CaPd2P4 (I4/mmm)

CaPd2P4 was built from BaPd2P4 (I4/mmm) by replacing Ba by Ca.

How was it computed?
Our DFT code relaxed the cell in r2SCAN, with our DFT code's soft PAW datasets, plane waves to 500 eV, Gaussian smearing of 0.1 eV. That geometry also served for RPA@r2SCAN (VASP). A copy was also relaxed with the hybrid HSE06 (our DFT code) and PBEsol (our DFT code).

Computing times, on virtual CPUs of a shared AMD EPYC server
Method | k-points | One run
r2SCAN (our DFT code) | 8×8×8 | 70 s on 1 CPU
PBEsol (our DFT code) | 8×8×8 | 38 s on 1 CPU
rSCAN (VASP) | 8×8×8 | not given
r2SCAN-L (VASP) | 8×8×8 | not given
HSE06 (our DFT code) | 8×8×8 | 62 s on 8 CPUs
RPA@r2SCAN (VASP) | n/a | not given
PBEsol+DMFT (w2dynamics) | 8×8×8 | not given
One run is the wall time to compute the 7-atom cell from scratch, at fixed geometry with those k-points, plus any analysis of its bands, orbitals and charges, which differs between methods. The RPA's time for a cell covers about twenty starts of its program, on the primitive cell and several k-meshes, which count as one run. DMFT's k-points and times are for primitive cells, which can have fewer atoms, and one run covers its bands and all the iterations of its loop.

The formation energy's elemental references include orthorhombic P. The RPA's numerical error is about 5 meV per atom in a crystal with a clear gap and 15 in one without, or at times three times that, so it doesn't resolve smaller differences.

Where are the atoms?
Tetragonal, I4/mmm (No. 139), with a = 6.976 Å, c = 5.448 Å
P 8j (0, 0.220, 1/2)
Pd 4d (0, 1/2, 1/4)
Ca 2a (0, 0, 0)

What does the calculation predict?
Formation energy (eV/atom): r2SCAN gives −0.636, HSE06 gives −0.673, PBEsol gives −0.617, RPA@r2SCAN gives −0.518
Volume per atom (Å³): r2SCAN gives 18.94, HSE06 gives 18.88, PBEsol gives 18.58
Bulk modulus (GPa): HSE06 gives 102, PBEsol gives 108
Shear modulus (GPa): HSE06 gives 31, PBEsol gives 26
Highest TO phonon at Γ (cm⁻¹): r2SCAN gives 547, HSE06 gives 563, PBEsol gives 554

It has no band gap in r2SCAN. It has none in HSE06 either. Dynamical mean-field theory (PBEsol+DMFT in w2dynamics; U = 5.1 eV and J = 0.7 eV on Pd d; a static U of 2 eV on P p) describes the paramagnet at 600 K. Such results depend on U and J, and some true Mott insulators stay metals. The paramagnet is a Fermi liquid. It has a mass enhancement of 1.0 and no large unscreened d moment.

What is known of its stability?
At 0 K, r2SCAN finds no imaginary vibration at the zone centre.